Relaxed structures: In2Ga5P4As3

In In2Ga5P4As3, one Ga atom in 10 (site 2 of 5) was replaced by Zn or Sn. All runs used one cell of 28 atoms, in which the atoms and the lattice relaxed.

In2Ga5P4As3 (Cm), relaxed in r2SCAN+D3(BJ):
{"group": "Cm", "cell": {"a": 17.415, "b": 3.984, "c": 9.76, "beta": 111.9}, "sites": [["As", "2a", 0.1505, 0, 0.6719], ["As", "2a", 0.3535, 0.5, 0.816], ["As", "2a", 0.4992, 0.5, 0.2697], ["Ga", "2a", 0.1475, 0, 0.4219], ["Ga", "2a", 0.2205, 0.5, 0.1435], ["Ga", "2a", 0.2873, 0, 0.866], ["Ga", "2a", 0.3482, 0.5, 0.5611], ["Ga", "2a", 0.4239, 0, 0.2936], ["In", "2a", 0.0049, 0, 0.0075], ["In", "2a", 0.0657, 0.5, 0.705], ["P", "2a", 0.0833, 0.5, 0.9736], ["P", "2a", 0.2123, 0.5, 0.3812], ["P", "2a", 0.2882, 0, 0.11], ["P", "2a", 0.4151, 0, 0.5292]]}

Zn substituting for Ga (site 2 of 5) in In2Ga5P4As3 (Cm), 1 in 10, relaxed in r2SCAN:
28
Lattice="0.0001 -7.8945 0.0002 8.826 -1.9737 -0.0011 -3.7173 -3.9474 9.1139" pbc="T T T"
P 7.245 -7.886 0.247
P 7.262 -3.956 0.244
Ga 3.262 -5.923 1.205
Ga 3.299 -1.971 1.193
As 1.9 -7.908 1.672
As 1.91 -3.934 1.678
In 6.622 -7.896 2.69
In 6.6 -3.946 2.678
As 4.925 -9.863 3.013
As 4.921 -5.927 2.999
Ga 1.043 -7.881 3.992
Ga 1.033 -3.961 3.988
P -0.265 -9.867 4.304
P -0.254 -5.923 4.295
Ga 4.07 -9.88 5.307
Ga 4.068 -5.909 5.299
P 2.761 -7.895 5.64
P 2.741 -3.947 5.635
Ga -1.319 -9.868 6.444
Zn -1.228 -5.92 6.435
As 6.111 -9.838 6.649
As 6.107 -5.951 6.646
Ga 1.746 -11.857 7.811
Ga 1.753 -7.88 7.813
P 0.418 -9.867 8.102
P 0.432 -5.923 8.111
In 5.086 -9.878 9.024
In 5.067 -5.911 9.018

Zn substituting for Ga (site 2 of 5) in In2Ga5P4As3 (Cm), 1 in 10, relaxed in PBEsol:
28
Lattice="0.0002 -7.8655 0.0006 8.8 -1.9666 -0.0032 -3.7086 -3.9334 9.085" pbc="T T T"
P 7.223 -7.856 0.247
P 7.24 -3.942 0.245
Ga 3.254 -5.902 1.193
Ga 3.291 -1.964 1.18
As 1.892 -7.88 1.666
As 1.903 -3.919 1.672
In 6.606 -7.867 2.682
In 6.584 -3.932 2.671
As 4.908 -9.827 3.003
As 4.905 -5.906 2.99
Ga 1.04 -7.853 3.981
Ga 1.03 -3.946 3.976
P -0.264 -9.831 4.293
P -0.255 -5.901 4.287
Ga 4.055 -9.844 5.295
Ga 4.053 -5.888 5.286
P 2.752 -7.867 5.625
P 2.732 -3.933 5.62
Ga -1.322 -9.833 6.424
Zn -1.223 -5.898 6.411
As -2.702 -7.825 6.627
As 6.094 -5.94 6.622
Ga 1.736 -11.813 7.787
Ga 1.745 -7.852 7.789
P 0.414 -9.831 8.07
P 0.425 -5.902 8.075
In 5.068 -9.842 8.991
In 5.048 -5.89 8.985

Zn substituting for Ga (site 2 of 5) in In2Ga5P4As3 (Cm), 1 in 10, relaxed in r2SCAN+D3(BJ):
28
Lattice="0 -7.851 -0.0001 8.7871 -1.9628 -0.0009 -3.7006 -3.9254 9.0722" pbc="T T T"
P 7.21 -7.842 0.245
P 7.227 -3.934 0.243
Ga 3.248 -5.891 1.198
Ga 3.285 -1.96 1.186
As 1.89 -7.865 1.665
As 1.901 -3.912 1.671
In 6.596 -7.853 2.681
In 6.574 -3.924 2.668
As 4.901 -9.808 3.001
As 4.897 -5.894 2.987
Ga 1.042 -7.837 3.974
Ga 1.031 -3.939 3.97
P -0.261 -9.812 4.285
P -0.25 -5.89 4.276
Ga 4.051 -9.825 5.285
Ga 4.049 -5.876 5.276
P 2.749 -7.852 5.616
P 2.729 -3.925 5.612
Ga -1.312 -9.814 6.414
Zn -1.221 -5.887 6.405
As 6.085 -9.782 6.616
As 6.081 -5.92 6.613
Ga 1.736 -11.791 7.775
Ga 1.743 -7.837 7.777
P 0.414 -9.813 8.063
P 0.428 -5.89 8.073
In 5.065 -9.823 8.982
In 5.046 -5.879 8.976

Sn substituting for Ga (site 2 of 5) in In2Ga5P4As3 (Cm), 1 in 10, relaxed in r2SCAN:
28
Lattice="-0.007 -8.1702 0.0003 8.7788 -2.0346 0.0212 -3.6786 -4.0889 9.1123" pbc="T T T"
P 7.21 -8.158 0.281
P 7.258 -4.083 0.254
Ga 3.241 -6.123 1.233
Ga 3.249 -2.041 1.256
As 1.922 -8.168 1.667
As 1.927 -4.08 1.677
In 6.482 -8.168 2.706
In 6.53 -4.079 2.698
As 4.934 -10.221 3.016
As 4.935 -6.109 3.002
Ga 1.063 -8.19 3.99
Ga 1.033 -4.065 3.987
P -0.198 -6.135 4.179
P -0.239 -10.203 4.265
Ga 4 -10.239 5.265
Ga 4.007 -6.099 5.258
P 2.789 -8.168 5.639
P 2.739 -4.084 5.634
Ga -1.206 -10.212 6.426
Sn -1.342 -6.133 6.463
As 6.02 -10.378 6.699
As 6.029 -5.951 6.693
Ga 1.768 -12.231 7.821
Ga 1.794 -8.193 7.815
P 0.471 -10.206 8.122
P 0.566 -6.131 8.19
In 5.028 -10.232 9.124
In 5.02 -6.104 9.113

Sn substituting for Ga (site 2 of 5) in In2Ga5P4As3 (Cm), 1 in 10, relaxed in PBEsol:
28
Lattice="-0.0232 -8.1153 0.0027 8.7695 -2.0034 0.0177 -3.6888 -4.0714 9.111" pbc="T T T"
P 7.189 -8.089 0.283
P 7.241 -4.043 0.258
Ga 3.227 -6.077 1.227
Ga 3.243 -2.02 1.249
As 1.898 -8.105 1.669
As 1.915 -4.044 1.68
In 6.469 -8.107 2.704
In 6.521 -4.043 2.694
As 4.906 -10.142 3.015
As 4.917 -6.06 2.998
Ga 1.044 -8.136 3.99
Ga 1.025 -4.034 3.989
P -0.21 -6.09 4.169
P -0.265 -10.131 4.264
Ga 3.973 -10.164 5.261
Ga 3.99 -6.059 5.251
P 2.759 -8.108 5.642
P 2.722 -4.052 5.637
Ga -1.224 -10.149 6.423
Sn -1.342 -6.101 6.456
As 5.982 -10.29 6.699
As 6.004 -5.904 6.69
Ga 1.745 -12.145 7.822
Ga 1.774 -8.138 7.815
P 0.443 -10.135 8.122
P 0.551 -6.085 8.191
In 5.004 -10.161 9.124
In 5.002 -6.064 9.108

Sn substituting for Ga (site 2 of 5) in In2Ga5P4As3 (Cm), 1 in 10, relaxed in r2SCAN+D3(BJ):
28
Lattice="-0.0067 -8.1341 -0.0001 8.7261 -2.0259 0.029 -3.648 -4.0703 9.0615" pbc="T T T"
P 7.161 -8.123 0.286
P 7.213 -4.065 0.256
Ga 3.225 -6.096 1.227
Ga 3.232 -2.032 1.252
As 1.913 -8.131 1.656
As 1.918 -4.062 1.667
In 6.447 -8.132 2.705
In 6.495 -4.061 2.691
As 4.904 -10.177 3.008
As 4.907 -6.082 2.993
Ga 1.067 -8.152 3.969
Ga 1.034 -4.048 3.966
P -0.226 -10.157 4.237
P -0.188 -6.108 4.158
Ga 3.978 -10.195 5.248
Ga 3.985 -6.07 5.239
P 2.781 -8.131 5.612
P 2.726 -4.066 5.608
Ga -1.186 -10.167 6.387
Sn -1.336 -6.106 6.43
As 5.99 -10.34 6.667
As 5.999 -5.916 6.661
Ga 1.758 -12.177 7.783
Ga 1.785 -8.155 7.776
P 0.477 -10.16 8.078
P 0.569 -6.104 8.145
In 5.004 -10.189 9.081
In 4.997 -6.075 9.069
